Relaxed structures: In3AsSb2

One point defect at a time was put into In3AsSb2: In-on-As antisite; In vacancy (next to 3 As and 1 Sb). The perfect cell has 24 atoms. Its lattice was held, and the atoms relaxed.

A neutral In-on-As antisite in In3AsSb2 (P3m1), 24-atom cell, relaxed in PBEsol (VASP):
{"group": "P3m1", "cell": {"a": 9.024, "c": 11.056}, "sites": [["As", "3d", 0.0012, 0.5006, 0.9182], ["In", "1a", 0, 0, 0.6707], ["In", "1a", 0, 0, 0.9203], ["In", "1b", "1/3", "2/3", 0.987], ["In", "1c", "2/3", "1/3", 0.3458], ["In", "3d", 0.0032, 0.5016, 0.6801], ["In", "3d", "1/6", 0.3333, 0.3299], ["In", "3d", 0.3439, 0.172, 0.9887], ["Sb", "1b", "1/3", "2/3", 0.2411], ["Sb", "1c", "2/3", "1/3", 0.5974], ["Sb", "3d", 0.1674, 0.3349, 0.5843], ["Sb", "3d", 0.3391, 0.1695, 0.2447]]}

A neutral In vacancy (next to 3 As and 1 Sb) in In3AsSb2 (P3m1), 24-atom cell, relaxed in PBEsol (VASP):
{"group": "P3m1", "cell": {"a": 9.024, "c": 11.056}, "sites": [["As", "1c", "2/3", "1/3", 0.919], ["As", "3d", 0.1568, 0.3137, 0.9342], ["In", "1b", "1/3", "2/3", 0.3373], ["In", "1c", "2/3", "1/3", 0.6776], ["In", "3d", 0.0118, 0.5059, 0.9815], ["In", "3d", 0.1649, 0.3299, 0.6963], ["In", "3d", 0.3116, 0.1558, 0.326], ["Sb", "1a", 0, 0, 0.1857], ["Sb", "1b", "1/3", "2/3", 0.5959], ["Sb", "3d", 0.3267, 0.1634, 0.5849], ["Sb", "3d", 0.5012, 0.0025, 0.2427]]}
